Relaxed structures: Ba2SnTiO6

Biaxial strain was applied to Ba2SnTiO6 in the (001) plane. Positive strain is tensile. The atoms and the rest of the lattice relaxed, so that the only stress is the imposed one.

Ba2SnTiO6 (Fm-3m), relaxed in vdW-DF-C09 (SIESTA):
{"group": "Fm-3m", "cell": {"a": 8.132}, "sites": [["Ba", "8c", 0.25, 0.25, 0.25], ["O", "24e", 0, 0, 0.2422], ["Sn", "4b", 0, 0, 0.5], ["Ti", "4a", 0, 0, 0]]}

Ba2SnTiO6 (Fm-3m), -2% biaxial strain in the (001) plane, relaxed in PBE (VASP):
{"group": "I4/mmm", "cell": {"a": 5.681, "c": 8.319}, "sites": [["Ba", "4d", 0, 0.5, 0.25], ["O", "4e", 0, 0, 0.2441], ["O", "8h", 0.2433, 0.2433, 0], ["Sn", "2b", 0, 0, 0.5], ["Ti", "2a", 0, 0, 0]]}

Ba2SnTiO6 (Fm-3m), -1% biaxial strain in the (001) plane, relaxed in PBE (VASP):
{"group": "I4/mmm", "cell": {"a": 5.739, "c": 8.257}, "sites": [["Ba", "4d", 0, 0.5, 0.25], ["O", "4e", 0, 0, 0.2438], ["O", "8h", 0.2434, 0.2434, 0], ["Sn", "2b", 0, 0, 0.5], ["Ti", "2a", 0, 0, 0]]}

Ba2SnTiO6 (Fm-3m), +1% biaxial strain in the (001) plane, relaxed in PBE (VASP):
{"group": "I4/mmm", "cell": {"a": 5.855, "c": 8.142}, "sites": [["Ba", "4d", 0, 0.5, 0.25], ["O", "4e", 0, 0, 0.2432], ["O", "8h", 0.2436, 0.2436, 0], ["Sn", "2b", 0, 0, 0.5], ["Ti", "2a", 0, 0, 0]]}

Ba2SnTiO6 (Fm-3m), +2% biaxial strain in the (001) plane, relaxed in PBE (VASP):
{"group": "I4/mmm", "cell": {"a": 5.913, "c": 8.091}, "sites": [["Ba", "4d", 0, 0.5, 0.25], ["O", "4e", 0, 0, 0.257], ["O", "8h", 0.2437, 0.2437, 0.5], ["Sn", "2a", 0, 0, 0], ["Ti", "2b", 0, 0, 0.5]]}

Ba2SnTiO6 (Fm-3m), +2% biaxial strain in the (001) plane, relaxed in vdW-DF-C09 (SIESTA):
{"group": "I4/mmm", "cell": {"a": 5.865, "c": 8.039}, "sites": [["Ba", "4d", 0, 0.5, 0.25], ["O", "4e", 0, 0, 0.2584], ["O", "8h", 0.2424, 0.2424, 0.5], ["Sn", "2a", 0, 0, 0], ["Ti", "2b", 0, 0, 0.5]]}

Ba2SnTiO6 (Fm-3m), +2% biaxial strain in the (001) plane, other dimensions held, relaxed in PBE (VASP):
{"group": "I4/mmm", "cell": {"a": 5.913, "c": 8.198}, "sites": [["Ba", "4d", 0, 0.5, 0.25], ["O", "4e", 0, 0, 0.257], ["O", "8h", 0.2436, 0.2436, 0.5], ["Sn", "2a", 0, 0, 0], ["Ti", "2b", 0, 0, 0.5]]}
